Crystal record: GeTiS2Se2 (P3m1)

This crystal was built from SnPtS2Se2 (P3m1; itself made from SnS2 by substitution) by replacing Pt by Ti, then replacing Sn by Ge.

How was it computed?
We optimised the atoms and lattice with plane-wave r2SCAN+rVV10 in our DFT code, keeping the symmetry. For comparison we relaxed it with rVV10 (our DFT code) and LDA (VASP).

Computing times, on virtual CPUs of a shared AMD EPYC server
Method | k-points | One run
r2SCAN+rVV10 (our DFT code) | 9×9×1 | 41 s on 1 CPU
rVV10 (our DFT code) | 9×9×1 | 29 s on 1 CPU
LDA (VASP) | 9×9×1 | not given
r2SCAN (GPAW) | 9×9×1 | not given
r2SCAN-L (VASP) | 9×9×1 | not given
PBEsol+DMFT (w2dynamics) | 12×12×2 | not given
One run is the wall time to compute the 12-atom cell from scratch, at fixed geometry with those k-points, plus any analysis of its bands, orbitals and charges, which differs between methods. DMFT's k-points and times are for primitive cells, which can have fewer atoms, and one run covers its bands and all the iterations of its loop.

The formation energy's elemental references include the S8 molecule. The density of states is a broadened average over interpolated bands, and can be 20% or more from the value at the Fermi level itself.

What does the calculation predict?
Property | r2SCAN+rVV10 | rVV10 | LDA
Formation energy (eV/atom) | −0.849 | −0.713 | −0.763
Volume per atom (Å³) | 21.17 | 21.74 | 19.62
Bulk modulus (GPa) | n/a | 38 | n/a
Density of states within 0.4 eV of E_F (states/eV per atom) | 0.20 | 0.33 | 0.30
Shear modulus (GPa) | n/a | 18 | n/a
Highest phonon at Γ (cm⁻¹) | 376 | 337 | n/a

It has no band gap in r2SCAN+rVV10, and the states at the Fermi level are mainly Ti d and Se p. Dynamical mean-field theory (PBEsol+DMFT in w2dynamics; U = 3.7 eV and J = 0.57 eV on Ti d; a static U of 3 eV on S p and 3 eV on Se p) describes the paramagnet at 600 K. Such results depend on U and J, and some true Mott insulators stay metals. The paramagnet is a Fermi liquid. It has a mass enhancement of 1.0 and no large unscreened d moment.

What is known of its stability?
At 0 K, r2SCAN+rVV10 finds no imaginary vibration at the zone centre.

Where are the atoms?
The crystal is trigonal (P3m1). Its primitive cell in POSCAR format:
GeTiS2Se2
1.0
3.4916 0 0
-1.7458 3.0238 0
0 0 24.0576
S Se Ge Ti
4 4 2 2
Direct
0.6667 0.3333 0.3746
0 0 0.9997
0.6667 0.3333 0.8715
0.3333 0.6667 0.6218
0.3333 0.6667 0.1208
0 0 0.2535
0 0 0.5023
0 0 0.7519
0.3333 0.6667 0.8146
0.6667 0.3333 0.565
0.3333 0.6667 0.3196
0.6667 0.3333 0.0547